Computed properties of CaSnAsI (R3m)

This crystal was built from PbSnAsI (R3m; itself made from PbS by substitution) by replacing Pb by Ca.

PBEsol: plane-wave DFT (GPAW), gave the structure
MACE-MPA-0: machine-learned potential, relaxed for itself
SCAN: meta-GGA DFT (VASP), at the PBEsol geometry

Computing times, on virtual CPUs of a shared server
Method | k-points | One run
PBEsol (GPAW) | 10×10×10 | 2.9 min on 8 CPUs
SCAN (VASP) | 10×10×10 | not given
MACE-MPA-0 | n/a | under 1 s on 1 CPU
One run is the wall time to compute the 4-atom cell from scratch, at fixed geometry with those k-points, plus any analysis of its bands, orbitals and charges, which differs between methods.

Spin-orbit coupling is left out of the properties listed below, though the crystal holds I. The formation energy's elemental references include the I2 molecule.

The crystal is trigonal (R3m). Its primitive cell in JSON:
{"lattice_angstrom": [[4.181, 0.0, 0.0], [-2.0905, 3.6209, 0.0], [0.0, -2.4139, 8.0708]], "species": ["As", "Sn", "I", "Ca"], "fractional": [[0.7491, 0.4982, 0.2473], [0.4753, 0.9507, 0.426], [0.2639, 0.5277, 0.7916], [0.0117, 0.0234, 0.0351]]}

Ca has 3 As at 2.96 and 3 I at 3.11 Å; Sn has 3 As at 2.81 Å.

At 0 K, local-orbital PBE in the program CP2K finds no imaginary vibration at the zone centre.

Property | PBEsol | MACE-MPA-0 | SCAN
Band gap (eV) | 0.76 | n/a | 0.98
Formation energy (eV/atom) | −0.978 | −0.937 | n/a
Volume per atom (Å³) | 30.55 | 33.03 | n/a
Bulk modulus (GPa) | n/a | 22 | n/a

In PBEsol the gap is indirect; the valence edge is mainly As p, Sn s and I p.